Tetragonal Lu2OSBr2 from first principles

This crystal was derived from Lu2OSCl2 (P-4m2; itself made from LuOBr by substitution) by replacing Cl by Br.

We optimised the atoms and lattice with plane-wave PBE+D3(BJ) in VASP, keeping the symmetry. For comparison we relaxed it with the machine-learned potential SevenNet-0+D3(BJ).

Computing times, on virtual CPUs of a shared server
Method | k-points | One run
PBE+D3(BJ) (VASP) | 6×6×4 | 2.8 min on 1 CPU
SevenNet-0+D3(BJ) | n/a | under 1 s on 1 CPU
One run is the wall time to compute the 6-atom cell from scratch, at fixed geometry with those k-points, plus any analysis of its bands, orbitals and charges, which differs between methods.

A machine-learned potential finds that this structure, once disturbed, distorts and gains at least 283 meV per atom. The formation energy's elemental references include the Br2 molecule and the S8 molecule.

Tetragonal, P-4m2 (No. 115), with a = 4.301 Å, c = 6.755 Å
O 1d (0, 0, 1/2)
S 1c (1/2, 1/2, 1/2)
Br 2g (1/2, 0, 0.113)
Lu 2g (0, 1/2, 0.317)

Lu has 1 Br at 2.91, 2 O at 2.48 and 2 S at 2.48 Å.

Property | PBE+D3(BJ) | SevenNet-0+D3(BJ)
Band gap (eV) | 3.39 | n/a
Formation energy (eV/atom) | −2.200 | −2.327
Volume per atom (Å³) | 20.83 | 19.91
Harmonic-mean electron mass (m_e) | 0.428 | n/a
Harmonic-mean hole mass (m_e) | 0.88 | n/a

In PBE+D3(BJ) the gap is indirect; the valence edge is mainly Br p and S p; the conduction edge is mainly Lu d and Lu s. Local-orbital vdW-DF-cx in the program SIESTA disagrees on the harmonic-mean electron mass, giving 0.624 m_e.

At 0 K, SevenNet-0+D3(BJ) finds it unstable, with imaginary vibration at the zone centre (down to 80i cm⁻¹).